Relaxed structures: Pt3SSe5

Sheets with different numbers of (0001) layers were taken from layered Pt3SSe5, stacked as in the bulk. Each sheet stands free in vacuum, and its atoms and in-plane lattice relaxed.

Pt3SSe5 (P31m), relaxed in PBE+D3(BJ) (VASP):
{"group": "P31m", "cell": {"a": 6.467, "c": 4.843}, "sites": [["Pt", "3c", 0, 0.3286, 0.9968], ["S", "1a", 0, 0, 0.7579], ["Se", "2b", "1/3", "2/3", 0.7292], ["Se", "3c", 0, 0.6625, 0.2644]]}

A sheet of Pt3SSe5 (P31m), 1 layer, relaxed in PBE+D3(BJ) (VASP):
9
Lattice="6.3669 0 0 -3.1834 5.5139 0 0 0 15.5807" pbc="T T F"
Se 4.219 0 6.455
Se 1.074 1.86 6.455
Se -2.11 3.654 6.455
Pt 2.094 0 7.791
Pt -1.047 1.814 7.791
Pt 2.136 3.7 7.791
S 0 0 8.978
Se 3.183 1.838 9.131
Se 0 3.676 9.131

A sheet of Pt3SSe5 (P31m), 2 layers, relaxed in PBE+D3(BJ) (VASP):
18
Lattice="6.4119 0 0 -3.2059 5.5528 0 0 0 20.3764" pbc="T T F"
Se 4.242 0 6.383
Se 1.085 1.879 6.383
Se -2.121 3.674 6.383
Pt 2.106 0 7.716
Pt -1.053 1.824 7.716
Pt 2.153 3.729 7.716
S 0 0 8.883
Se 3.206 1.851 9.017
Se 0 3.702 9.017
Se 4.257 0 11.36
Se 1.077 1.866 11.36
Se -2.129 3.687 11.36
Pt 2.113 0 12.66
Pt -1.057 1.83 12.66
Pt 2.149 3.723 12.66
S 0 0 13.84
Se 3.206 1.851 14
Se 0 3.702 14

A sheet of Pt3SSe5 (P31m), 3 layers, relaxed in PBE+D3(BJ) (VASP):
27
Lattice="6.4346 0 0 -3.2173 5.5725 0 0 0 25.1721" pbc="T T F"
Se 4.253 0 6.389
Se 1.091 1.89 6.389
Se -2.126 3.683 6.389
Pt 2.111 0 7.716
Pt -1.055 1.828 7.716
Pt 2.162 3.745 7.716
S 0 0 8.878
Se 3.217 1.857 9.008
Se 0 3.715 9.008
Se 4.264 0 11.28
Se 1.085 1.88 11.28
Se -2.132 3.693 11.28
Pt 2.116 0 12.585
Pt -1.058 1.833 12.585
Pt 2.159 3.74 12.585
S 0 0 13.752
Se 3.217 1.857 13.891
Se 0 3.715 13.891
Se 4.271 0 16.165
Se 1.082 1.874 16.165
Se -2.135 3.698 16.165
Pt 2.12 0 17.457
Pt -1.06 1.836 17.457
Pt 2.157 3.736 17.457
S 0 0 18.629
Se 3.217 1.857 18.79
Se 0 3.715 18.79
